Crystal record: InSb3Se4Te2 (R3m)

InSb3Se4Te2 was modelled from ScSb3Se4Te2 (R3m; itself made from Sb2Se2Te by substitution) by replacing Sc by In.

VASP relaxed the cell in PBE+D3(BJ), with PBE PAW potentials (Se, In_d, Sb, Te), a 450 eV cutoff, Gaussian smearing of 0.1 eV.

Computing times, on virtual CPUs of a shared server
Method | k-points | One run
PBE+D3(BJ) (VASP) | 9×9×9 | 3.6 min on 4 CPUs
One run is the wall time to compute the 10-atom cell from scratch, at fixed geometry with those k-points, plus any analysis of its bands, orbitals and charges, which differs between methods.

The crystal is trigonal, R3m (No. 160, hexagonal axes), with a = 4.093 Å, c = 56.853 Å. Its sites are In 3a (0, 0, 0.3035); Se 3a (0, 0, 0.0005), 3a (0, 0, 0.1096), 3a (0, 0, 0.5014), 3a (0, 0, 0.6132); Sb 3a (0, 0, 0.2010), 3a (0, 0, 0.8035), 3a (0, 0, 0.6999); Te 3a (0, 0, 0.3977), 3a (0, 0, 0.8989). In has 6 Se at 2.72 to 2.93 Å.

Property | PBE+D3(BJ)
Formation energy (eV/atom) | −0.290
Volume per atom (Å³) | 27.50

It has no band gap in PBE+D3(BJ).